Relaxed structures: PtTe2

The crystal structure of PtTe2 was changed from octahedral (1T) to Cmc21, pyrite, Pnma or trigonal prismatic (2H). The composition was held, and the atoms and the lattice relaxed within each structure's symmetry.

PtTe2 (P-3m1), relaxed in r2SCAN+D3(BJ) (VASP):
{"group": "P-3m1", "cell": {"a": 4.041, "c": 5.244}, "sites": [["Pt", "1a", 0, 0, 0], ["Te", "2d", "1/3", "2/3", 0.2591]]}

PtTe2 (P63mc), relaxed in r2SCAN+D3(BJ) (VASP):
{"group": "P6_3mc", "cell": {"a": 3.994, "c": 11.375}, "sites": [["Pt", "2b", "1/3", "2/3", 0.9999], ["Te", "2a", 0, 0, 0.1221], ["Te", "2b", "1/3", "2/3", 0.3785]]}

PtTe2 (P63mc), relaxed in rev-vdW-DF2 (VASP):
{"group": "P6_3mc", "cell": {"a": 4.026, "c": 11.242}, "sites": [["Pt", "2b", "1/3", "2/3", 0.9999], ["Te", "2a", 0, 0, 0.1244], ["Te", "2b", "1/3", "2/3", 0.3762]]}

PtTe2 (Pa-3), relaxed in r2SCAN+D3(BJ) (VASP):
{"group": "Pa-3", "cell": {"a": 6.614}, "sites": [["Pt", "4a", 0, 0, 0], ["Te", "8c", 0.1359, 0.636, 0.864]]}

PtTe2 (Pa-3), relaxed in rev-vdW-DF2 (VASP):
{"group": "Pa-3", "cell": {"a": 6.66}, "sites": [["Pt", "4a", 0, 0, 0], ["Te", "8c", 0.1358, 0.6358, 0.8642]]}

PtTe2 (Pnma), relaxed in r2SCAN+D3(BJ) (VASP):
{"group": "Pnma", "cell": {"a": 13.93, "b": 4.046, "c": 5.306}, "sites": [["Pt", "4c", 0.1272, 0.25, 0.0047], ["Te", "4c", 0.0438, 0.75, 0.2582], ["Te", "4c", 0.1941, 0.75, 0.7219]]}

PtTe2 (Pnma), relaxed in rev-vdW-DF2 (VASP):
{"group": "Pnma", "cell": {"a": 14.041, "b": 4.082, "c": 5.309}, "sites": [["Pt", "4c", 0.1273, 0.25, 0.0051], ["Te", "4c", 0.0436, 0.75, 0.26], ["Te", "4c", 0.1942, 0.75, 0.7213]]}

PtTe2 (P63/mmc), relaxed in r2SCAN+D3(BJ) (VASP):
{"group": "P6_3/mmc", "cell": {"a": 3.861, "c": 11.926}, "sites": [["Pt", "2c", "1/3", "2/3", 0.25], ["Te", "4f", "1/3", "2/3", 0.6198]]}

PtTe2 (P63/mmc), relaxed in rev-vdW-DF2 (VASP):
{"group": "P6_3/mmc", "cell": {"a": 3.859, "c": 11.98}, "sites": [["Pt", "2c", "1/3", "2/3", 0.25], ["Te", "4f", "1/3", "2/3", 0.617]]}
